Relaxed structures: CuVO3

A uniaxial stress strained CuVO3 along [0001]. Positive strain is tensile. The atoms and the rest of the lattice relaxed, so that the only stress is the imposed one.

CuVO3 (R-3), unstable to distortion according to a learned potential, relaxed in BLYP (SIESTA):
{"group": "R-3", "cell": {"a": 5.051, "c": 14.544}, "sites": [["Cu", "6c", 0, 0, 0.1398], ["O", "18f", 0.0056, 0.3726, 0.9249], ["V", "6c", 0, 0, 0.356]]}

CuVO3 (R-3), +1.5% uniaxial strain along [0001], relaxed in r2SCAN (VASP):
{"group": "R-3", "cell": {"a": 4.918, "c": 14.273}, "sites": [["Cu", "6c", 0, 0, 0.1425], ["O", "18f", 0.0086, 0.37, 0.9243], ["V", "6c", 0, 0, 0.3545]]}

CuVO3 (R-3), +1.5% uniaxial strain along [0001], relaxed in PBEsol (Quantum ESPRESSO):
{"group": "R-3", "cell": {"a": 4.891, "c": 14.183}, "sites": [["Cu", "6c", 0, 0, 0.1426], ["O", "18f", 0.0093, 0.6406, 0.9239], ["V", "6c", 0, 0, 0.3541]]}

CuVO3 (R-3), +1.5% uniaxial strain along [0001], relaxed in BLYP (SIESTA):
{"group": "R-3", "cell": {"a": 5.037, "c": 14.761}, "sites": [["Cu", "6c", 0, 0, 0.14], ["O", "18f", 0.0057, 0.6332, 0.9255], ["V", "6c", 0, 0, 0.3559]]}

CuVO3 (R-3), +3% uniaxial strain along [0001], relaxed in r2SCAN (VASP):
{"group": "R-3", "cell": {"a": 4.903, "c": 14.484}, "sites": [["Cu", "6c", 0, 0, 0.1431], ["O", "18f", 0.0086, 0.639, 0.9249], ["V", "6c", 0, 0, 0.3544]]}

CuVO3 (R-3), +3% uniaxial strain along [0001], relaxed in PBEsol (Quantum ESPRESSO):
{"group": "R-3", "cell": {"a": 4.874, "c": 14.392}, "sites": [["Cu", "6c", 0, 0, 0.1432], ["O", "18f", 0.0093, 0.3682, 0.9245], ["V", "6c", 0, 0, 0.354]]}

CuVO3 (R-3), +3% uniaxial strain along [0001], relaxed in BLYP (SIESTA):
{"group": "R-3", "cell": {"a": 5.023, "c": 14.979}, "sites": [["Cu", "6c", 0, 0, 0.1403], ["O", "18f", 0.0057, 0.3722, 0.9261], ["V", "6c", 0, 0, 0.3558]]}

CuVO3 (R-3), +4.5% uniaxial strain along [0001], relaxed in r2SCAN (VASP):
{"group": "R-3", "cell": {"a": 4.888, "c": 14.695}, "sites": [["Cu", "6c", 0, 0, 0.1437], ["O", "18f", 0.0086, 0.6394, 0.9255], ["V", "6c", 0, 0, 0.3543]]}

CuVO3 (R-3), +4.5% uniaxial strain along [0001], relaxed in PBEsol (Quantum ESPRESSO):
{"group": "R-3", "cell": {"a": 4.857, "c": 14.602}, "sites": [["Cu", "6c", 0, 0, 0.1437], ["O", "18f", 0.0093, 0.6415, 0.9251], ["V", "6c", 0, 0, 0.3539]]}

CuVO3 (R-3), +4.5% uniaxial strain along [0001], relaxed in BLYP (SIESTA):
{"group": "R-3", "cell": {"a": 5.01, "c": 15.197}, "sites": [["Cu", "6c", 0, 0, 0.1403], ["O", "18f", 0.0056, 0.6338, 0.9268], ["V", "6c", 0, 0, 0.3557]]}

CuVO3 (R-3), +4.5% uniaxial strain along [0001], other dimensions held, relaxed in r2SCAN (VASP):
{"group": "R-3", "cell": {"a": 4.935, "c": 14.695}, "sites": [["Cu", "6c", 0, 0, 0.1416], ["O", "18f", 0.0072, 0.6371, 0.9257], ["V", "6c", 0, 0, 0.3545]]}

CuVO3 (R-3), +4.5% uniaxial strain along [0001], other dimensions held, relaxed in PBEsol (Quantum ESPRESSO):
{"group": "R-3", "cell": {"a": 4.909, "c": 14.602}, "sites": [["Cu", "6c", 0, 0, 0.1419], ["O", "18f", 0.008, 0.3689, 0.9253], ["V", "6c", 0, 0, 0.3542]]}

CuVO3 (R-3), +4.5% uniaxial strain along [0001], other dimensions held, relaxed in BLYP (SIESTA):
{"group": "R-3", "cell": {"a": 5.051, "c": 15.197}, "sites": [["Cu", "6c", 0, 0, 0.1385], ["O", "18f", 0.0041, 0.6319, 0.927], ["V", "6c", 0, 0, 0.3559]]}
